Relaxed structures: Pb2HfTiO6

The amount of Cl in Pb2HfTiO6 was varied, by putting it in place of one O atom (next to 1 Hf and 1 Ti) in cells of 20 and 10 atoms. In each cell the atoms and the lattice relaxed.

Cl substituting for O (next to 1 Hf and 1 Ti) in Pb2HfTiO6 (Pmm2), 8.33% Cl, spin-polarized, relaxed in PBE (VASP):
20
Lattice="-4.0208 -0.071 -3.9892 4.0208 -0.071 -3.9892 0 -9.6018 -0.1332" pbc="T T T"
O 0 -6.865 -8.06
O 0 -9.504 -6.453
O 0 -4.529 -6.254
Cl 0 -6.991 -4.476
O -2.003 -9.496 -4.445
O 2.003 -9.496 -4.445
O -2.065 -4.554 -4.262
O 2.065 -4.554 -4.262
Ti 0 -4.515 -4.253
O 0 -2.436 -4.29
Hf 0 -0.486 -4.307
Pb -2.121 -7.835 -2.61
Pb 2.121 -7.835 -2.61
O 0 -9.49 -2.488
O 0 -4.57 -2.281
Pb -2.011 -3.056 -2.297
Pb 2.011 -3.056 -2.297
Hf 0 -0.39 -0.372
Ti 0 -4.922 -0.251
O 0 -2.277 -0.327

Cl substituting for O (next to 1 Hf and 1 Ti) in Pb2HfTiO6 (Pmm2), 16.7% Cl, spin-polarized, relaxed in PBE (CP2K) (doubtful):
10
Lattice="-4.0538 0 0 0 0.0001 -4.0538 0 -10.0368 -0.0001" pbc="T T T"
O 0 -9.985 -2.319
Pb -2.027 -8.402 -2.319
O 0 -4.519 -2.319
Pb -2.027 -3.099 -2.319
O -2.027 -9.985 -0.292
Cl 0 -7.21 -0.292
Ti 0 -4.572 -0.292
O -2.027 -4.519 -0.292
O 0 -2.397 -0.292
Hf 0 -0.515 -0.292
